Crystal record: Cs2TiBrI5 (I4mm)

Cs2TiBrI5 was modelled from Cs2SnBrI5 (I4mm; itself made from Cs2SnI6 by substitution) by replacing Sn by Ti.

We optimised the atoms and lattice with plane-wave LDA, keeping the symmetry. We then ran the hybrid HSEsol on the result. For comparison we relaxed it with the machine-learned potential PET-OMAD-S.

Computing times, on virtual CPUs of a shared Intel Xeon (Granite Rapids) server
Method | k-points | One run
LDA | 6×6×6 | 3.9 min on 1 CPU
HSEsol | 3×3×3 | 3.4 min on 2 CPUs
PET-OMAD-S | n/a | under 1 s on 1 CPU
One run is the wall time to compute the 9-atom cell from scratch, at fixed geometry with those k-points, plus any analysis of its bands, orbitals and charges, which differs between methods.

Spin-orbit coupling is left out of the properties listed below, though the crystal holds I. The formation energy's elemental references include the Br2 molecule and the I2 molecule.

Property | LDA | HSEsol | PET-OMAD-S
Band gap (eV) | 0.58 | 1.56 | n/a
Formation energy (eV/atom) | −1.563 | n/a | −1.357
Volume per atom (Å³) | 36.52 | n/a | 39.30
Bulk modulus (GPa) | 17 | n/a | 12
Shear modulus (GPa) | 8 | n/a | 7
Highest TO phonon at Γ (cm⁻¹) | 241 | n/a | 238

In LDA the gap is indirect; the valence edge is mainly I p; the conduction edge is mainly Ti d.

At 0 K, LDA finds no imaginary vibration at the zone centre.

The crystal is tetragonal (I4mm). Its primitive cell in extended XYZ format, in Å:
9
Lattice="-3.8893 3.8893 5.4324 3.8893 -3.8893 5.4324 3.8893 3.8893 -5.4324" pbc="T T T"
Br 0 0 8.334
Ti 0 0 10.786
I -1.966 1.966 5.425
I 1.966 -1.966 5.425
I 0 0 2.651
I 1.923 1.923 -0.008
I 1.966 1.966 5.425
Cs 3.889 0 2.711
Cs 0 3.889 2.711

Ti has 1 Br at 2.45 and 5 I at 2.72 to 2.73 Å.